Relaxed structures: ZrGeO4

In strained ZrGeO4, one O atom in 20 (3-fold site) was replaced by N, F or As. All runs used one cell of 30 atoms, in which the atoms and the lattice normal to the strained plane relaxed.

ZrGeO4 (F222), under +1.5% of biaxial strain in the (110) plane (on the ordered crystal's own axes), relaxed in LDA:
{"group": "F222", "cell": {"a": 5.243, "b": 5.437, "c": 10.354}, "sites": [["Ge", "4a", 0, 0, 0], ["O", "8g", 0, 0, 0.1826], ["O", "8h", 0.25, 0.25, 0.5394], ["Zr", "4d", 0.25, 0.25, 0.75]]}

N substituting for O (3-fold site) in ZrGeO4 (F222), under +1.5% of biaxial strain in the (110) plane (on the ordered crystal's own axes), 1 in 20, spin-polarized, relaxed in LDA:
30
Lattice="5.8412 0.0146 5.2679 -3.323 -4.8039 5.2679 -2.0489 -7.2271 -2.65" pbc="T T T"
O -1.061 -8.233 1.302
Zr 0.868 -7.218 1.302
O 0.279 -1.393 1.318
O -3.736 -8.099 2.623
Ge -2.053 -7.222 2.622
O -0.369 -6.359 2.639
O -0.419 -3.284 2.632
Ge 1.258 -2.395 2.633
O 2.924 -1.497 2.616
Zr -3.694 -9.641 3.915
O -1.782 -8.597 3.937
O 3.516 -5.869 3.897
O -2.323 -5.829 3.932
Zr -0.388 -4.816 3.935
O 1.523 -3.779 3.941
Ge -3.304 -4.833 5.249
O 4.186 -0.896 5.225
O -2.481 -10.463 5.298
Ge -0.806 -9.584 5.274
O 0.864 -8.698 5.26
O 0.872 -5.669 5.261
Ge 2.535 -4.795 5.261
O -1.627 -3.959 5.263
N 4.175 -3.933 5.261
O -0.511 -11 6.57
O -1.071 -8.211 6.59
Zr 0.861 -7.191 6.587
O 2.798 -6.204 6.582
O 2.206 -3.378 6.626
Zr 4.176 -2.362 6.608

F substituting for O (3-fold site) in ZrGeO4 (F222), under +1.5% of biaxial strain in the (110) plane (on the ordered crystal's own axes), 1 in 20, relaxed in LDA:
30
Lattice="5.812 0.0701 5.3763 -3.3522 -4.7484 5.3763 -2.0346 -7.2543 -2.7827" pbc="T T T"
F -0.814 -3.499 -0.038
O -1.097 -8.233 1.259
Zr 0.81 -7.23 1.259
O 0.236 -1.29 1.388
O -3.751 -8.17 2.56
Ge -2.081 -7.253 2.575
O -0.419 -6.31 2.592
O -0.515 -3.2 2.741
Ge 1.187 -2.345 2.725
O 2.907 -1.51 2.708
Zr -3.706 -9.665 3.896
O -1.751 -8.634 3.913
O -2.369 -5.903 3.94
Zr -0.474 -4.796 3.954
O 1.408 -3.774 4.002
O 3.579 -5.385 4.222
Ge -3.317 -4.962 5.201
O 0.771 -8.634 5.315
O 0.74 -5.668 5.339
Ge 2.366 -4.813 5.339
O 4.071 -0.876 5.324
O -2.588 -10.459 5.353
O -1.687 -3.961 5.362
Ge -0.979 -9.41 5.477
O 2.582 -3.49 6.455
O -0.553 -10.933 6.635
O -1.216 -8.095 6.737
Zr 0.77 -7.162 6.724
O 2.679 -6.191 6.675
Zr 4.091 -2.246 6.781

As substituting for O (3-fold site) in ZrGeO4 (F222), under +1.5% of biaxial strain in the (110) plane (on the ordered crystal's own axes), 1 in 20, spin-polarized, relaxed in LDA:
30
Lattice="5.7306 0.2248 5.4068 -3.4336 -4.5936 5.4068 -1.9938 -7.3318 -3.0114" pbc="T T T"
As -0.762 -3.472 -0.123
O -1.092 -8.181 1.075
Zr 0.8 -7.186 1.075
O 0.136 -0.925 1.4
O 1.922 -3.206 1.693
O -0.574 -5.907 1.878
Ge -2.199 -6.92 1.969
O -3.604 -8.101 2.144
Ge 3.47 -6.704 2.684
O 1.679 -7.398 2.894
O -0.456 -2.965 3.016
Ge 1.313 -2.477 3.191
O 3.069 -1.711 3.282
Zr -3.364 -9.696 3.365
O -2.455 -6.005 3.468
O 3.664 -5.234 3.676
O -1.589 -8.769 3.761
Zr -0.79 -4.933 3.804
O 1.364 -3.816 4.429
O -2.31 -10.936 4.662
Ge -0.723 -9.853 4.872
O -1.984 -3.851 5.076
O -0.071 -5.897 5.284
Ge 2.865 -4.353 5.284
O 0.53 -8.632 5.492
O 2.456 -5.894 6.139
O -0.739 -10.784 6.481
Zr 0.316 -7.036 6.763
O 2.592 -3.196 6.891
Zr 4.097 -1.637 7.203
